Relaxed structures: Ti2Ag

In Ti2Ag, one Ti atom in 18 was replaced by Fe, Cu or Pt. All runs used one cell of 27 atoms, in which the atoms and the lattice relaxed.

Ti2Ag (I4/mmm), relaxed in r2SCAN+rVV10:
{"group": "I4/mmm", "cell": {"a": 2.921, "c": 11.875}, "sites": [["Ag", "2a", 0, 0, 0], ["Ti", "4e", 0, 0, 0.3286]]}

Fe substituting for Ti in Ti2Ag (I4/mmm), 1 in 18, spin-polarized, relaxed in r2SCAN:
{"group": "I4mm", "cell": {"a": 8.707, "c": 12.047}, "sites": [["Ag", "2a", 0, 0, 0.3321], ["Ag", "8c", 0.165, 0.165, 0.8349], ["Ag", "8d", 0, 0.3341, 0.3341], ["Fe", "2a", 0, 0, 0.0104], ["Ti", "2a", 0, 0, 0.6619], ["Ti", "8c", 0.1657, 0.1657, 0.505], ["Ti", "8c", 0.1672, 0.1672, 0.1614], ["Ti", "8d", 0, 0.3282, 0.0035], ["Ti", "8d", 0, 0.3343, 0.6599]]}

Fe substituting for Ti in Ti2Ag (I4/mmm), 1 in 18, spin-polarized, relaxed in PBEsol:
{"group": "I4mm", "cell": {"a": 8.518, "c": 12.164}, "sites": [["Ag", "2a", 0, 0, 0.3335], ["Ag", "8c", 0.1645, 0.1645, 0.8323], ["Ag", "8d", 0, 0.3342, 0.3322], ["Fe", "2a", 0, 0, 0.6529], ["Ti", "2a", 0, 0, 0.0061], ["Ti", "8c", 0.1662, 0.1662, 0.1618], ["Ti", "8c", 0.167, 0.167, 0.5048], ["Ti", "8d", 0, 0.3257, 0.6634], ["Ti", "8d", 0, 0.3349, 0.0074]]}

Fe substituting for Ti in Ti2Ag (I4/mmm), 1 in 18, spin-polarized, relaxed in r2SCAN+rVV10:
{"group": "I4mm", "cell": {"a": 8.674, "c": 11.998}, "sites": [["Ag", "2a", 0, 0, 0.3322], ["Ag", "8c", 0.1649, 0.1649, 0.8349], ["Ag", "8d", 0, 0.3341, 0.3341], ["Fe", "2a", 0, 0, 0.01], ["Ti", "2a", 0, 0, 0.6621], ["Ti", "8c", 0.1658, 0.1658, 0.5047], ["Ti", "8c", 0.1671, 0.1671, 0.1618], ["Ti", "8d", 0, 0.3282, 0.0032], ["Ti", "8d", 0, 0.3343, 0.6602]]}

Fe substituting for Ti in Ti2Ag (I4/mmm), 1 in 18, spin-polarized, relaxed in HSE06:
{"group": "I4mm", "cell": {"a": 8.742, "c": 12.024}, "sites": [["Ag", "2a", 0, 0, 0.3313], ["Ag", "8c", 0.1656, 0.1656, 0.8352], ["Ag", "8d", 0, 0.3341, 0.3338], ["Fe", "2a", 0, 0, 0.0085], ["Ti", "2a", 0, 0, 0.6606], ["Ti", "8c", 0.1657, 0.1657, 0.5066], ["Ti", "8c", 0.1675, 0.1675, 0.1604], ["Ti", "8d", 0, 0.3296, 0.0052], ["Ti", "8d", 0, 0.3339, 0.6587]]}

Cu substituting for Ti in Ti2Ag (I4/mmm), 1 in 18, relaxed in r2SCAN:
{"group": "I4mm", "cell": {"a": 8.679, "c": 12.1}, "sites": [["Ag", "2a", 0, 0, 0.33], ["Ag", "8c", 0.1648, 0.1648, 0.8364], ["Ag", "8d", 0, 0.334, 0.3342], ["Cu", "2a", 0, 0, 0.0091], ["Ti", "2a", 0, 0, 0.6627], ["Ti", "8c", 0.1647, 0.1647, 0.5054], ["Ti", "8c", 0.1681, 0.1681, 0.1605], ["Ti", "8d", 0, 0.3284, 0.0033], ["Ti", "8d", 0, 0.3341, 0.6598]]}

Cu substituting for Ti in Ti2Ag (I4/mmm), 1 in 18, relaxed in PBEsol:
{"group": "I4mm", "cell": {"a": 8.579, "c": 12.025}, "sites": [["Ag", "2a", 0, 0, 0.3295], ["Ag", "8c", 0.165, 0.165, 0.8363], ["Ag", "8d", 0, 0.3337, 0.3342], ["Cu", "2a", 0, 0, 0.0075], ["Ti", "2a", 0, 0, 0.6633], ["Ti", "8c", 0.1647, 0.1647, 0.5054], ["Ti", "8c", 0.1683, 0.1683, 0.1606], ["Ti", "8d", 0, 0.3286, 0.003], ["Ti", "8d", 0, 0.3343, 0.6603]]}

Cu substituting for Ti in Ti2Ag (I4/mmm), 1 in 18, relaxed in r2SCAN+rVV10:
{"group": "I4mm", "cell": {"a": 8.645, "c": 12.05}, "sites": [["Ag", "2a", 0, 0, 0.3299], ["Ag", "8c", 0.1648, 0.1648, 0.8363], ["Ag", "8d", 0, 0.334, 0.3343], ["Cu", "2a", 0, 0, 0.0083], ["Ti", "2a", 0, 0, 0.6631], ["Ti", "8c", 0.1646, 0.1646, 0.505], ["Ti", "8c", 0.1681, 0.1681, 0.1609], ["Ti", "8d", 0, 0.3282, 0.0029], ["Ti", "8d", 0, 0.3342, 0.6601]]}

Cu substituting for Ti in Ti2Ag (I4/mmm), 1 in 18, relaxed in HSE06:
{"group": "I4mm", "cell": {"a": 8.711, "c": 12.081}, "sites": [["Ag", "2a", 0, 0, 0.3302], ["Ag", "8c", 0.1648, 0.1648, 0.8366], ["Ag", "8d", 0, 0.3342, 0.3341], ["Cu", "2a", 0, 0, 0.0084], ["Ti", "2a", 0, 0, 0.6604], ["Ti", "8c", 0.1649, 0.1649, 0.5066], ["Ti", "8c", 0.1678, 0.1678, 0.1596], ["Ti", "8d", 0, 0.3295, 0.0051], ["Ti", "8d", 0, 0.3336, 0.6584]]}

Cu substituting for Ti in Ti2Ag (I4/mmm), 1 in 18, relaxed in HISS:
{"group": "I4mm", "cell": {"a": 8.695, "c": 12.075}, "sites": [["Ag", "2a", 0, 0, 0.3306], ["Ag", "8c", 0.1648, 0.1648, 0.8367], ["Ag", "8d", 0, 0.3344, 0.3341], ["Cu", "2a", 0, 0, 0.0075], ["Ti", "2a", 0, 0, 0.6597], ["Ti", "8c", 0.1648, 0.1648, 0.5068], ["Ti", "8c", 0.1672, 0.1672, 0.1592], ["Ti", "8d", 0, 0.3295, 0.0057], ["Ti", "8d", 0, 0.3334, 0.6579]]}

Pt substituting for Ti in Ti2Ag (I4/mmm), 1 in 18, relaxed in r2SCAN:
{"group": "I4mm", "cell": {"a": 8.572, "c": 12.412}, "sites": [["Ag", "2a", 0, 0, 0.335], ["Ag", "8c", 0.1656, 0.1656, 0.8344], ["Ag", "8d", 0, 0.3348, 0.3303], ["Pt", "2a", 0, 0, 0.6571], ["Ti", "2a", 0, 0, 0.0066], ["Ti", "8c", 0.1652, 0.1652, 0.1611], ["Ti", "8c", 0.1704, 0.1704, 0.5025], ["Ti", "8d", 0, 0.3239, 0.6634], ["Ti", "8d", 0, 0.3356, 0.0086]]}

Pt substituting for Ti in Ti2Ag (I4/mmm), 1 in 18, relaxed in PBEsol:
{"group": "I4mm", "cell": {"a": 8.466, "c": 12.358}, "sites": [["Ag", "2a", 0, 0, 0.3356], ["Ag", "8c", 0.1655, 0.1655, 0.8341], ["Ag", "8d", 0, 0.3346, 0.3306], ["Pt", "2a", 0, 0, 0.6583], ["Ti", "2a", 0, 0, 0.0066], ["Ti", "8c", 0.1653, 0.1653, 0.1614], ["Ti", "8c", 0.1703, 0.1703, 0.5023], ["Ti", "8d", 0, 0.3246, 0.6635], ["Ti", "8d", 0, 0.3356, 0.008]]}

Pt substituting for Ti in Ti2Ag (I4/mmm), 1 in 18, relaxed in r2SCAN+rVV10:
{"group": "I4mm", "cell": {"a": 8.541, "c": 12.358}, "sites": [["Ag", "2a", 0, 0, 0.3351], ["Ag", "8c", 0.1655, 0.1655, 0.8344], ["Ag", "8d", 0, 0.3349, 0.3303], ["Pt", "2a", 0, 0, 0.6578], ["Ti", "2a", 0, 0, 0.0062], ["Ti", "8c", 0.1652, 0.1652, 0.1615], ["Ti", "8c", 0.1702, 0.1702, 0.5021], ["Ti", "8d", 0, 0.324, 0.6637], ["Ti", "8d", 0, 0.3357, 0.0082]]}

Pt substituting for Ti in Ti2Ag (I4/mmm), 1 in 18, relaxed in HSE06:
{"group": "I4mm", "cell": {"a": 8.622, "c": 12.328}, "sites": [["Ag", "2a", 0, 0, 0.3343], ["Ag", "8c", 0.1655, 0.1655, 0.8346], ["Ag", "8d", 0, 0.3352, 0.3297], ["Pt", "2a", 0, 0, 0.6566], ["Ti", "2a", 0, 0, 0.0086], ["Ti", "8c", 0.1655, 0.1655, 0.16], ["Ti", "8c", 0.1701, 0.1701, 0.5034], ["Ti", "8d", 0, 0.3241, 0.6621], ["Ti", "8d", 0, 0.3354, 0.0104]]}

Pt substituting for Ti in Ti2Ag (I4/mmm), 1 in 18, relaxed in HISS:
{"group": "I4mm", "cell": {"a": 8.614, "c": 12.298}, "sites": [["Ag", "2a", 0, 0, 0.334], ["Ag", "8c", 0.1658, 0.1658, 0.835], ["Ag", "8d", 0, 0.3353, 0.3293], ["Pt", "2a", 0, 0, 0.6584], ["Ti", "2a", 0, 0, 0.0086], ["Ti", "8c", 0.1652, 0.1652, 0.1596], ["Ti", "8c", 0.1692, 0.1692, 0.5035], ["Ti", "8d", 0, 0.3236, 0.6614], ["Ti", "8d", 0, 0.3355, 0.0109]]}
